Relaxed structures: LuH2

Films of LuH2 with (110) faces were cut to different thicknesses. Each has the bulk's composition, and bare surfaces. The in-plane lattice was held at the bulk's, and all atoms relaxed.

The (110) surface of LuH2 (Fm-3m), 3.5 Å film, relaxed in PBE (VASP):
6
Lattice="3.5485 0 0 0 5.0184 0 0 0 14.7743" pbc="T T F"
H 0 1.32 6.368
H 0 3.699 6.368
Lu 1.774 2.509 6.779
Lu 0 0 7.995
H 1.774 1.189 8.407
H 1.774 3.829 8.407

The (110) surface of LuH2 (Fm-3m), 7.1 Å film, relaxed in PBE (VASP):
12
Lattice="3.5485 0 0 0 5.0184 0 0 0 18.3228" pbc="T T F"
H 0 1.293 6.403
H 0 3.725 6.403
Lu 1.774 2.509 6.697
Lu 0 0 8.215
H 1.774 1.242 8.295
H 1.774 3.777 8.295
H 0 1.268 10.027
H 0 3.751 10.027
Lu 1.774 2.509 10.107
Lu 0 0 11.625
H 1.774 1.216 11.919
H 1.774 3.803 11.919

The (110) surface of LuH2 (Fm-3m), 10.6 Å film, relaxed in PBE (VASP):
18
Lattice="3.5485 0 0 0 5.0184 0 0 0 21.8713" pbc="T T F"
H 0 1.288 6.385
H 0 3.731 6.385
Lu 1.774 2.509 6.68
Lu 0 0 8.212
H 1.774 1.221 8.283
H 1.774 3.798 8.283
Lu 1.774 2.509 10.048
H 0 1.236 10.053
H 0 3.783 10.053
Lu 0 0 11.823
H 1.774 1.274 11.818
H 1.774 3.745 11.818
H 0 1.289 13.588
H 0 3.73 13.588
Lu 1.774 2.509 13.659
Lu 0 0 15.191
H 1.774 1.221 15.486
H 1.774 3.797 15.486

The (110) surface of LuH2 (Fm-3m), 14.2 Å film, relaxed in PBE (VASP):
24
Lattice="3.5485 0 0 0 5.0184 0 0 0 25.4198" pbc="T T F"
H 0 1.291 6.386
H 0 3.728 6.386
Lu 1.774 2.509 6.683
Lu 0 0 8.208
H 1.774 1.223 8.286
H 1.774 3.795 8.286
H 0 1.231 10.045
H 0 3.787 10.045
Lu 1.774 2.509 10.054
Lu 0 0 11.823
H 1.774 1.251 11.818
H 1.774 3.767 11.818
H 0 1.258 13.602
Lu 1.774 2.509 13.597
H 0 3.76 13.602
Lu 0 0 15.366
H 1.774 1.278 15.375
H 1.774 3.74 15.375
H 0 1.286 17.134
H 0 3.732 17.134
Lu 1.774 2.509 17.212
Lu 0 0 18.737
H 1.774 1.218 19.034
H 1.774 3.8 19.034
